Crystal record: YAgCuZn (F-43m)

This crystal was modelled from YAgCuIn (F-43m) by replacing In by Zn.

How was it computed?
The geometry is from PBEsol (VASP, 500 eV cutoff) under symmetry constraints. Single-point runs followed with the hybrid HSE06 (VASP). Values from the machine-learned potential PET-OMat-S and r2SCAN (VASP) follow a separate relaxation.

Computing times, on virtual CPUs of a shared Intel Xeon server
Method | k-points | One run
PBEsol (VASP) | 10×10×10 | 51 s on 1 CPU
r2SCAN (VASP) | 10×10×10 | 2.5 min on 2 CPUs
HSE06 (VASP) | 8×8×8 | 7.9 min on 16 CPUs
PET-OMat-S | n/a | under 1 s on 1 CPU
One run is the wall time to compute the 4-atom cell from scratch, at fixed geometry with those k-points, plus any analysis of its bands, orbitals and charges, which differs between methods. HSE06 (VASP) takes its exact exchange from every second k-point along each axis.

A machine-learned potential finds that this structure, once disturbed, distorts and gains at least 53 meV per atom. PBEsol: This metal's shear constants change too much with the k-mesh or smearing to give. The Fermi velocity is from interpolated bands, which at times puts it 10 to 20% too low. HSE06 tends to make a metal's bands too wide and its moments too large, so a GGA is often nearer to measurement. The density of states is a broadened average over interpolated bands, and can be 20% or more from the value at the Fermi level itself.

Where are the atoms?
The crystal is cubic (F-43m). Its primitive cell in JSON:
{"lattice_angstrom": [[0.0, 3.2771, 3.2771], [3.2771, 0.0, 3.2771], [3.2771, 3.2771, 0.0]], "species": ["Cu", "Y", "Ag", "Zn"], "fractional": [[0.75, 0.75, 0.75], [0.0, 0.0, 0.0], [0.25, 0.25, 0.25], [0.5, 0.5, 0.5]]}

What does the calculation predict?
Property | Method and value
Formation energy (eV/atom) | PBEsol gives −0.190, PET-OMat-S gives −0.200, r2SCAN gives −0.184
Volume per atom (Å³) | PBEsol gives 17.60, PET-OMat-S gives 18.54, r2SCAN gives 18.11
Density of states at E_F (states/eV per atom) | PBEsol gives 0.72, HSE06 gives 0.56, r2SCAN gives 0.66
Highest phonon at Γ (cm⁻¹) | PBEsol gives 192, PET-OMat-S gives 180
Mean Fermi velocity (10⁵ m/s) | PBEsol gives 4.8, HSE06 gives 6.4, r2SCAN gives 5.2

It has no band gap in PBEsol. It has none in HSE06 either.

What is known of its stability?
At 0 K, PBEsol finds it unstable against strain.